Relaxed structures: Nb2WMo3

In Nb2WMo3, every W atom was replaced by Ti or Ta. Each began in the structure of Nb2WMo3, and the atoms and the lattice relaxed within its symmetry.

Nb2WMo3 (Cmm2), relaxed in r2SCAN (our DFT code):
{"group": "Cmm2", "cell": {"a": 3.188, "b": 4.534, "c": 13.61}, "sites": [["Mo", "2a", 0, 0, 0.3367], ["Mo", "2a", 0, 0, 0.658], ["Mo", "2b", 0, 0.5, 0.4979], ["Nb", "2a", 0, 0, 0.006], ["Nb", "2b", 0, 0.5, 0.826], ["W", "2b", 0, 0.5, 0.1755]]}

Nb2WMo3 (Cmm2), relaxed in vdW-DF3-opt1 (Quantum ESPRESSO):
{"group": "Cmm2", "cell": {"a": 3.177, "b": 4.516, "c": 13.542}, "sites": [["Mo", "2a", 0, 0, 0.3366], ["Mo", "2a", 0, 0, 0.6587], ["Mo", "2b", 0, 0.5, 0.4982], ["Nb", "2a", 0, 0, 0.0052], ["Nb", "2b", 0, 0.5, 0.8265], ["W", "2b", 0, 0.5, 0.1748]]}

Nb2TaMo3 (Cmm2), relaxed in PBEsol (our DFT code):
{"group": "Cmm2", "cell": {"a": 3.181, "b": 4.545, "c": 13.579}, "sites": [["Mo", "2a", 0, 0, 0.3414], ["Mo", "2a", 0, 0, 0.6582], ["Mo", "2b", 0, 0.5, 0.4999], ["Nb", "2a", 0, 0, 0.0005], ["Nb", "2b", 0, 0.5, 0.824], ["Ta", "2b", 0, 0.5, 0.1761]]}

Nb2TaMo3 (Cmm2), relaxed in vdW-DF3-opt1 (Quantum ESPRESSO):
{"group": "Cmm2", "cell": {"a": 3.191, "b": 4.554, "c": 13.629}, "sites": [["Mo", "2a", 0, 0, 0.3413], ["Mo", "2a", 0, 0, 0.6583], ["Mo", "2b", 0, 0.5, 0.4999], ["Nb", "2a", 0, 0, 0.0005], ["Nb", "2b", 0, 0.5, 0.8241], ["Ta", "2b", 0, 0.5, 0.176]]}
